Crystal record: InGa4P3As2 (I-4m2)

The starting structure is that of GaP (F-43m), with 1/5 of the Ga replaced by In and 2/5 of the P replaced by As in one ordered arrangement.

How was it computed?
Structure relaxed by r2SCAN in our DFT code. Relaxed separately: the hybrid HSE06 (our DFT code) and PBEsol (our DFT code).

Computing times, on virtual CPUs of a shared AMD EPYC server
Method | k-points | One run
r2SCAN (our DFT code) | 7×7×7 | 2 min on 1 CPU
PBEsol (our DFT code) | 7×7×7 | 73 s on 1 CPU
mBEEF (VASP) | 7×7×7 | not given
r2SCAN+SOC (our DFT code) | 7×7×7 | 1.9 min on 2 CPUs
B1WC (VASP) | 4×4×4 | not given
HSE06 (our DFT code) | 7×7×7 | 59 s on 12 CPUs
One run is the wall time to compute the 10-atom cell from scratch, at fixed geometry with those k-points, plus any analysis of its bands, orbitals and charges, which differs between methods.

The formation energy's elemental references include orthorhombic P.

Where are the atoms?
The crystal is tetragonal (I-4m2). Its primitive cell in fractional coordinates:
a, b, c = 3.967, 3.967, 14.412 Å; α, β, γ = 97.91°, 82.09°, 90°
P 0.156 0.344 0.6881
P 0.75 0.75 0.5
P 0.344 0.156 0.3119
Ga 0.6089 0.3911 0.7823
Ga 0.203 0.797 0.594
Ga 0.797 0.203 0.406
Ga 0.3911 0.6089 0.2177
As 0.9412 0.5588 0.1177
As 0.5588 0.9412 0.8823
In 0 0 0

What does the calculation predict?
Method | Band gap (eV) | Formation energy (eV/atom) | Volume per atom (Å³) | Bulk modulus (GPa)
r2SCAN | 1.30 | −0.453 | 22.24 | n/a
HSE06 | 1.64 | −0.443 | 22.37 | 77
PBEsol | 0.80 | −0.318 | 22.08 | 75

In r2SCAN the gap is direct; the valence edge is mainly As p and P p; the conduction edge is mainly Ga s and P s.

What is known of its stability?
At 0 K, r2SCAN finds no imaginary vibration at the zone centre.